Relaxed structures: ScInN2

In ScInN2, every Sc atom was replaced by Al, Ga or Y. Each began in the structure of ScInN2, and the atoms and the lattice relaxed within its symmetry.

AlInN2 (P4/nmm), held on the lattice of ScInN2, relaxed in PBE:
{"group": "P4/nmm", "origin": 2, "cell": {"a": 3.261, "c": 9.235}, "sites": [["Al", "2c", 0.25, 0.25, 0.3936], ["In", "2c", 0.25, 0.25, 0.8452], ["N", "2c", 0.25, 0.25, 0.1663], ["N", "2c", 0.25, 0.25, 0.6026]]}
